Relaxed structures: KCaCO3F

In KCaCO3F, every Ca atom was replaced by Sr, Cd or Pb. Each began in the structure of KCaCO3F, and the atoms and the lattice relaxed within its symmetry.

KSrCO3F (P-6m2), relaxed in PBE (Quantum ESPRESSO):
{"group": "P-6m2", "cell": {"a": 5.313, "c": 4.749}, "sites": [["C", "1f", "2/3", "1/3", 0.5], ["F", "1c", "1/3", "2/3", 0], ["K", "1a", 0, 0, 0], ["O", "3k", 0.3847, 0.1923, 0.5], ["Sr", "1d", "1/3", "2/3", 0.5]]}

KCdCO3F (P-6m2), unstable to distortion according to a learned potential, relaxed in PBE (Quantum ESPRESSO):
{"group": "P-6m2", "cell": {"a": 5.123, "c": 4.485}, "sites": [["C", "1f", "2/3", "1/3", 0.5], ["Cd", "1d", "1/3", "2/3", 0.5], ["F", "1c", "1/3", "2/3", 0], ["K", "1a", 0, 0, 0], ["O", "3k", 0.3756, 0.1878, 0.5]]}

KPbCO3F (P-6m2), relaxed in PBE (Quantum ESPRESSO):
{"group": "P-6m2", "cell": {"a": 5.387, "c": 4.832}, "sites": [["C", "1f", "2/3", "1/3", 0.5], ["F", "1c", "1/3", "2/3", 0], ["K", "1a", 0, 0, 0], ["O", "3k", 0.3884, 0.1942, 0.5], ["Pb", "1d", "1/3", "2/3", 0.5]]}

KSrCO3F (P-6m2), held on the lattice of KCaCO3F, relaxed in PBE (Quantum ESPRESSO):
{"group": "P-6m2", "cell": {"a": 5.153, "c": 4.496}, "sites": [["C", "1f", "2/3", "1/3", 0.5], ["F", "1c", "1/3", "2/3", 0], ["K", "1a", 0, 0, 0], ["O", "3k", 0.3772, 0.1886, 0.5], ["Sr", "1d", "1/3", "2/3", 0.5]]}
